Relaxed structures: NiAu3In

Hydrostatic pressure was applied to NiAu3In. The atoms and the lattice relaxed at each pressure.

NiAu3In (I4mm), at 5 GPa, relaxed in r2SCAN (VASP):
{"group": "I4mm", "cell": {"a": 3.096, "c": 17.043}, "sites": [["Au", "2a", 0, 0, 0.0147], ["Au", "2a", 0, 0, 0.1848], ["Au", "2a", 0, 0, 0.4063], ["In", "2a", 0, 0, 0.7955], ["Ni", "2a", 0, 0, 0.5986]]}

NiAu3In (I4mm), at 5 GPa, relaxed in PBEsol (VASP):
{"group": "I4mm", "cell": {"a": 3.075, "c": 16.865}, "sites": [["Au", "2a", 0, 0, 0.0142], ["Au", "2a", 0, 0, 0.1849], ["Au", "2a", 0, 0, 0.4068], ["In", "2a", 0, 0, 0.7957], ["Ni", "2a", 0, 0, 0.5984]]}

NiAu3In (I4mm), at 10 GPa, relaxed in r2SCAN (VASP):
{"group": "I4mm", "cell": {"a": 3.068, "c": 16.87}, "sites": [["Au", "2a", 0, 0, 0.0144], ["Au", "2a", 0, 0, 0.1854], ["Au", "2a", 0, 0, 0.4058], ["In", "2a", 0, 0, 0.7955], ["Ni", "2a", 0, 0, 0.5988]]}

NiAu3In (I4mm), at 10 GPa, relaxed in PBEsol (VASP):
{"group": "I4mm", "cell": {"a": 3.046, "c": 16.721}, "sites": [["Au", "2a", 0, 0, 0.014], ["Au", "2a", 0, 0, 0.1855], ["Au", "2a", 0, 0, 0.4063], ["In", "2a", 0, 0, 0.7957], ["Ni", "2a", 0, 0, 0.5986]]}

NiAu3In (I4mm), at 20 GPa, relaxed in r2SCAN (VASP):
{"group": "I4mm", "cell": {"a": 3.022, "c": 16.593}, "sites": [["Au", "2a", 0, 0, 0.014], ["Au", "2a", 0, 0, 0.1862], ["Au", "2a", 0, 0, 0.4053], ["In", "2a", 0, 0, 0.7955], ["Ni", "2a", 0, 0, 0.599]]}

NiAu3In (I4mm), at 20 GPa, relaxed in PBEsol (VASP):
{"group": "I4mm", "cell": {"a": 3.001, "c": 16.484}, "sites": [["Au", "2a", 0, 0, 0.0137], ["Au", "2a", 0, 0, 0.1862], ["Au", "2a", 0, 0, 0.4056], ["In", "2a", 0, 0, 0.7957], ["Ni", "2a", 0, 0, 0.5988]]}
